Relaxed structures: CaCoS2O8

One point defect at a time was put into CaCoS2O8: O vacancy (site 2 of 3); H interstitial. The perfect cell has 36 atoms. Its lattice was held, and the atoms relaxed.

CaCoS2O8 (C2/m), spin-polarized, relaxed in r2SCAN:
{"group": "C2/m", "cell": {"a": 7.987, "b": 5.239, "c": 7.073, "beta": 92.99}, "sites": [["Ca", "2a", 0, 0, 0], ["Co", "2c", 0, 0, 0.5], ["O", "4i", 0.2197, 0.5, 0.0897], ["O", "4i", 0.2467, 0, 0.5623], ["O", "8j", 0.0294, 0.2673, 0.2752], ["S", "4i", 0.1375, 0.5, 0.2707]]}

A neutral O vacancy (site 2 of 3) in CaCoS2O8 (C2/m), 36-atom cell, spin-polarized, relaxed in r2SCAN:
35
Lattice="-7.9871 0 0.0429 3.6629 -2.6197 7.0433 -0.3306 5.2395 7.0648" pbc="T T T"
O -2.316 0.292 0.614
S -2.969 0.068 1.924
O -3.957 1.175 2.079
O -2.044 0.07 3.051
Co -0.096 -0.023 3.477
Co -4.217 2.547 3.642
O -6.178 0.008 3.898
O -2.253 2.616 4.074
O -0.371 -1.441 5.059
O -4.627 -1.281 5.226
O -4.571 1.187 5.243
O -0.556 1.336 5.211
S -1.301 2.63 5.181
S -5.526 -0.03 5.259
O -1.944 2.845 6.496
Ca -0.353 5.074 7.011
Ca -0.394 -0.185 7.082
Ca -4.216 2.549 7.096
O -2.582 0.208 7.708
O -6.541 2.582 7.697
O -4.077 -1.25 8.909
S 0.709 2.551 8.932
S -3.322 0.037 8.972
O -0.105 1.301 8.969
O -0.197 3.745 8.966
O -4.025 4.004 8.956
O -4.285 1.176 9.054
O 1.565 2.596 10.117
O -2.476 0.049 10.162
Co -4.499 2.683 10.624
O -2.547 2.682 11.064
O 3.327 1.136 12.052
O -0.902 1.375 12.249
S -1.664 2.656 12.226
O -2.362 2.809 13.518

A neutral O vacancy (site 2 of 3) in CaCoS2O8 (C2/m), 36-atom cell, spin-polarized, relaxed in PBEsol:
35
Lattice="-7.995 0 0.0458 3.6637 -2.6206 6.9941 -0.3338 5.2412 7.0171" pbc="T T T"
O -2.307 0.304 0.596
S -2.96 0.073 1.915
O -3.946 1.193 2.076
O -2.027 0.062 3.048
Co -0.1 -0.023 3.455
Co -4.22 2.555 3.623
O -6.214 0.003 3.853
O -2.276 2.609 4.03
O -0.407 -1.423 5.037
O -4.639 -1.287 5.174
S -5.547 -0.032 5.222
O -4.602 1.201 5.205
O -0.563 1.334 5.181
S -1.322 2.63 5.151
O -1.975 2.839 6.47
Ca -0.381 -0.168 7.044
Ca -4.237 2.568 7.043
Ca -0.366 5.094 6.964
O -2.557 0.175 7.648
O -6.531 2.546 7.634
O -4.09 -1.248 8.861
S -3.306 0.032 8.917
O -0.111 1.303 8.923
S 0.725 2.547 8.873
O -0.167 3.761 8.896
O -4.031 4.01 8.894
O -4.255 1.196 8.985
O -2.463 0.039 10.123
O 1.588 2.589 10.067
Co -4.502 2.678 10.552
O -2.573 2.679 10.963
O 3.304 1.149 11.975
S -1.692 2.653 12.141
O -0.906 1.376 12.154
O -2.402 2.777 13.436

A neutral H interstitial in CaCoS2O8 (C2/m), 36-atom cell, spin-polarized, relaxed in r2SCAN:
37
Lattice="-7.9871 0 0.0429 3.6629 -2.6197 7.0433 -0.3306 5.2395 7.0648" pbc="T T T"
O -2.129 -0.197 0.677
S -2.98 -0.003 1.833
O -3.718 1.264 1.797
O -7.971 1.457 2.081
O -2.116 0.095 3.129
Co -0.004 -0.103 3.539
H -2.159 1.08 3.501
O -6.045 -0.108 3.975
O -2.169 2.411 4.004
O -4.212 -1.157 5.104
O -0.242 1.493 5.068
O -0.555 -1.321 5.24
S -5.224 -0.058 5.177
O -4.508 1.254 5.226
S -1.272 2.552 5.2
O 2.013 -0.242 6.39
O -2.002 2.326 6.455
Ca -4.187 -2.403 7.102
Ca -0.286 0.224 7.052
Ca -4.336 2.695 7.06
O -2.583 -0.28 7.741
O -6.595 2.345 7.696
O -4.028 1.252 8.93
S 0.708 2.561 8.947
O 0.004 3.875 8.898
S -3.308 -0.054 9.009
O -0.306 1.467 9.065
O -4.18 4.068 9.066
O 1.598 2.511 10.099
O -2.459 -0.066 10.192
Co -0.526 0.084 10.631
Co -4.428 2.565 10.63
O -2.449 2.567 11.075
O 3.001 1.275 12.25
O -0.571 1.506 12.17
S -1.589 2.601 12.253
O -2.306 2.38 13.524

A neutral H interstitial in CaCoS2O8 (C2/m), 36-atom cell, spin-polarized, relaxed in PBEsol:
37
Lattice="-7.995 0 0.0458 3.6637 -2.6206 6.9941 -0.3338 5.2412 7.0171" pbc="T T T"
O -2.11 -0.133 0.645
S -2.962 -0.005 1.822
O -3.768 1.234 1.801
O -7.952 1.424 2.082
O -2.103 0.118 3.116
Co -0.036 -0.107 3.516
H -2.144 1.165 3.493
O -6.091 -0.094 3.924
O -2.17 2.406 3.957
O -4.279 -1.193 5.076
S -5.255 -0.047 5.123
O -4.477 1.246 5.134
O -0.255 1.468 5.055
O -0.531 -1.33 5.165
S -1.272 2.552 5.177
O 1.997 -0.156 6.354
O -2.024 2.35 6.429
Ca -0.297 0.167 7.009
Ca -4.349 2.644 7.006
Ca -4.182 -2.429 7.068
O -6.59 2.407 7.645
O -2.593 -0.254 7.675
O -4.068 1.24 8.895
S 0.722 2.563 8.907
O -0.051 3.85 8.881
S -3.308 -0.055 8.962
O -0.245 1.408 9.012
O -4.122 4.02 8.981
O -2.448 -0.049 10.143
O 1.617 2.531 10.066
Co -0.52 0.064 10.552
Co -4.434 2.575 10.555
O -2.477 2.576 10.973
O -0.612 1.473 12.087
O 3.016 1.273 12.159
S -1.608 2.599 12.155
O -2.323 2.43 13.442
